Relaxed structures: Rb2AcBiS4

In Rb2AcBiS4 at 4 GPa, every Ac atom was replaced by Y, La or Lu. Each began in the structure of Rb2AcBiS4, and the atoms and the lattice relaxed at 4 GPa within its symmetry.

Rb2AcBiS4 (P2/m), at 4 GPa, relaxed in HSE06:
{"group": "P2/m", "cell": {"a": 7.258, "b": 4.199, "c": 7.82, "beta": 108.0}, "sites": [["Ac", "1g", 0.5, 0, 0.5], ["Bi", "1f", 0, 0.5, 0.5], ["Rb", "1a", 0, 0, 0], ["Rb", "1e", 0.5, 0.5, 0], ["S", "2m", 0.2256, 0, 0.7073], ["S", "2n", 0.2514, 0.5, 0.2885]]}

Rb2AcBiS4 (P2/m), at 4 GPa, relaxed in r2SCAN+rVV10+SOC:
{"group": "P2/m", "cell": {"a": 7.236, "b": 4.193, "c": 7.791, "beta": 108.08}, "sites": [["Ac", "1g", 0.5, 0, 0.5], ["Bi", "1f", 0, 0.5, 0.5], ["Rb", "1a", 0, 0, 0], ["Rb", "1e", 0.5, 0.5, 0], ["S", "2m", 0.2276, 0, 0.7108], ["S", "2n", 0.2515, 0.5, 0.2855]]}

Rb2YBiS4 (P2/m), at 4 GPa, relaxed in HSE06:
{"group": "P2/m", "cell": {"a": 6.981, "b": 4.0, "c": 7.784, "beta": 107.09}, "sites": [["Bi", "1f", 0, 0.5, 0.5], ["Rb", "1a", 0, 0, 0], ["Rb", "1e", 0.5, 0.5, 0], ["S", "2m", 0.2416, 0, 0.7033], ["S", "2n", 0.2732, 0.5, 0.3007], ["Y", "1g", 0.5, 0, 0.5]]}

Rb2YBiS4 (P2/m), at 4 GPa, relaxed in PBEsol:
{"group": "P2/m", "cell": {"a": 6.927, "b": 3.962, "c": 7.698, "beta": 107.08}, "sites": [["Bi", "1f", 0, 0.5, 0.5], ["Rb", "1a", 0, 0, 0], ["Rb", "1e", 0.5, 0.5, 0], ["S", "2m", 0.2437, 0, 0.7062], ["S", "2n", 0.2736, 0.5, 0.2986], ["Y", "1g", 0.5, 0, 0.5]]}

Rb2YBiS4 (P2/m), at 4 GPa, relaxed in r2SCAN:
{"group": "P2/m", "cell": {"a": 6.993, "b": 4.005, "c": 7.795, "beta": 107.08}, "sites": [["Bi", "1f", 0, 0.5, 0.5], ["Rb", "1a", 0, 0, 0], ["Rb", "1e", 0.5, 0.5, 0], ["S", "2m", 0.2423, 0, 0.7043], ["S", "2n", 0.2734, 0.5, 0.3], ["Y", "1g", 0.5, 0, 0.5]]}

Rb2YBiS4 (P2/m), at 4 GPa, relaxed in r2SCAN+rVV10+SOC:
{"group": "P2/m", "cell": {"a": 6.97, "b": 3.986, "c": 7.76, "beta": 107.05}, "sites": [["Bi", "1f", 0, 0.5, 0.5], ["Rb", "1a", 0, 0, 0], ["Rb", "1e", 0.5, 0.5, 0], ["S", "2m", 0.2433, 0, 0.706], ["S", "2n", 0.2735, 0.5, 0.2987], ["Y", "1g", 0.5, 0, 0.5]]}

Rb2LaBiS4 (P2/m), at 4 GPa, relaxed in HSE06:
{"group": "P2/m", "cell": {"a": 7.148, "b": 4.129, "c": 7.802, "beta": 107.73}, "sites": [["Bi", "1f", 0, 0.5, 0.5], ["La", "1g", 0.5, 0, 0.5], ["Rb", "1a", 0, 0, 0], ["Rb", "1e", 0.5, 0.5, 0], ["S", "2m", 0.2312, 0, 0.7059], ["S", "2n", 0.26, 0.5, 0.2935]]}

Rb2LaBiS4 (P2/m), at 4 GPa, relaxed in PBEsol:
{"group": "P2/m", "cell": {"a": 7.088, "b": 4.094, "c": 7.71, "beta": 107.8}, "sites": [["Bi", "1f", 0, 0.5, 0.5], ["La", "1g", 0.5, 0, 0.5], ["Rb", "1a", 0, 0, 0], ["Rb", "1e", 0.5, 0.5, 0], ["S", "2m", 0.2335, 0, 0.7086], ["S", "2n", 0.2608, 0.5, 0.2917]]}

Rb2LaBiS4 (P2/m), at 4 GPa, relaxed in r2SCAN:
{"group": "P2/m", "cell": {"a": 7.16, "b": 4.138, "c": 7.811, "beta": 107.77}, "sites": [["Bi", "1f", 0, 0.5, 0.5], ["La", "1g", 0.5, 0, 0.5], ["Rb", "1a", 0, 0, 0], ["Rb", "1e", 0.5, 0.5, 0], ["S", "2m", 0.232, 0, 0.7071], ["S", "2n", 0.2601, 0.5, 0.2925]]}

Rb2LaBiS4 (P2/m), at 4 GPa, relaxed in r2SCAN+rVV10+SOC:
{"group": "P2/m", "cell": {"a": 7.13, "b": 4.121, "c": 7.775, "beta": 107.78}, "sites": [["Bi", "1f", 0, 0.5, 0.5], ["La", "1g", 0.5, 0, 0.5], ["Rb", "1a", 0, 0, 0], ["Rb", "1e", 0.5, 0.5, 0], ["S", "2m", 0.2332, 0, 0.709], ["S", "2n", 0.2601, 0.5, 0.2909]]}

Rb2LuBiS4 (P2/m), at 4 GPa, relaxed in HSE06:
{"group": "P2/m", "cell": {"a": 6.936, "b": 3.963, "c": 7.775, "beta": 106.89}, "sites": [["Bi", "1f", 0, 0.5, 0.5], ["Lu", "1g", 0.5, 0, 0.5], ["Rb", "1a", 0, 0, 0], ["Rb", "1e", 0.5, 0.5, 0], ["S", "2m", 0.2451, 0, 0.7022], ["S", "2n", 0.2774, 0.5, 0.3032]]}

Rb2LuBiS4 (P2/m), at 4 GPa, relaxed in PBEsol:
{"group": "P2/m", "cell": {"a": 6.876, "b": 3.916, "c": 7.686, "beta": 106.83}, "sites": [["Bi", "1f", 0, 0.5, 0.5], ["Lu", "1g", 0.5, 0, 0.5], ["Rb", "1a", 0, 0, 0], ["Rb", "1e", 0.5, 0.5, 0], ["S", "2m", 0.248, 0, 0.7048], ["S", "2n", 0.2789, 0.5, 0.3018]]}

Rb2LuBiS4 (P2/m), at 4 GPa, relaxed in r2SCAN:
{"group": "P2/m", "cell": {"a": 6.938, "b": 3.957, "c": 7.782, "beta": 106.81}, "sites": [["Bi", "1f", 0, 0.5, 0.5], ["Lu", "1g", 0.5, 0, 0.5], ["Rb", "1a", 0, 0, 0], ["Rb", "1e", 0.5, 0.5, 0], ["S", "2m", 0.2466, 0, 0.7028], ["S", "2n", 0.2788, 0.5, 0.3034]]}

Rb2LuBiS4 (P2/m), at 4 GPa, relaxed in r2SCAN+rVV10+SOC:
{"group": "P2/m", "cell": {"a": 6.914, "b": 3.934, "c": 7.745, "beta": 106.75}, "sites": [["Bi", "1f", 0, 0.5, 0.5], ["Lu", "1g", 0.5, 0, 0.5], ["Rb", "1a", 0, 0, 0], ["Rb", "1e", 0.5, 0.5, 0], ["S", "2m", 0.2479, 0, 0.7043], ["S", "2n", 0.2791, 0.5, 0.3023]]}
